Crystal record: Cs2NaIrCl6 (P-3m1)

The starting structure is a calculated one from the Alexandria database (agm004932684).

Method
We optimised the atoms and lattice with plane-wave r2SCAN in our DFT code, keeping the symmetry. We then ran G0W0@HSE06 (VASP) and LDA+SOC (GPAW) on the result. For comparison we relaxed it with PBEsol (our DFT code).

Computing times, on virtual CPUs of a shared AMD EPYC server
Method | k-points | One run
r2SCAN (our DFT code) | 4×4×4 | 31 s on 1 CPU
PBEsol (our DFT code) | 4×4×4 | 16 s on 1 CPU
LDA+SOC (GPAW) | 4×4×4 | not given
mBJ (VASP) | 4×4×4 | not given
MS-PBEl (VASP) | 4×4×4 | not given
HISS (our DFT code) | 2×2×2 | 35 s on 1 CPU
HSE06 (VASP) | 2×2×2 | not given
G0W0@HSE06 (VASP) | 2×2×2 | not given
evGW0@r2SCAN (VASP) | 2×2×2 | not given
G0W0+BSE (VASP) | 4×4×4 | not given
One run is the wall time to compute the 10-atom cell from scratch, at fixed geometry with those k-points, plus any analysis of its bands, orbitals and charges, which differs between methods. The time of a method with +BSE in its name includes its semilocal bands and screening, but not the run whose gap it borrows.

The G0W0@HSE06 gap is rough, as its basis and k-mesh aren't fully converged.

Structure
The crystal is trigonal, P-3m1 (No. 164), with a = 7.262 Å, c = 6.526 Å. Its sites are Na 1a (0, 0, 0); Cl 6i (0.1547, 0.3094, 0.291); Cs 2d (2/3, 1/3, 0.280); Ir 1b (0, 0, 1/2).

Properties
Property | Method and value
Band gap (eV) | r2SCAN gives 2.41, G0W0@HSE06 gives 5.10, PBEsol gives 2.03, LDA+SOC gives 1.68
Formation energy (eV/atom) | r2SCAN gives −1.683, PBEsol gives −1.478
Volume per atom (Å³) | r2SCAN gives 29.81, PBEsol gives 29.57
Mean static permittivity | r2SCAN gives 5.6, PBEsol gives 5.9
Bulk modulus (GPa) | PBEsol gives 9
Harmonic-mean hole mass (m_e) | r2SCAN gives 3.42, PBEsol gives 3.17
Long-wavelength refractive index | r2SCAN gives 1.67, PBEsol gives 1.72

In r2SCAN the gap is nearly direct; the valence edge is mainly Ir d and Cl p; the conduction edge is mainly Ir d and Cl p. The self-consistent evGW0@r2SCAN in the program VASP gives a band gap of 5.21 eV. mBJ in the program VASP disagrees on the harmonic-mean hole mass, giving 5.21 m_e. MS-PBEl in the program VASP disagrees on the volume per atom, giving 33.40 Å³. Excitons were added by the Bethe-Salpeter equation (G0W0+BSE, in VASP), on r2SCAN bands moved rigidly to the gap of G0W0@HSE06. In tests, such excitons' binding energies lay 10 to 90% above those of published calculations. The ions are held still. In a polar crystal their screening weakens the real binding, at times severalfold if it is well under 1 eV. In G0W0+BSE, the lowest direct exciton's binding energy is 3.03 eV. The binding energy counts from the smallest direct gap, and that exciton is dark or weak.

Stability
At 0 K, r2SCAN finds no imaginary vibration at the zone centre.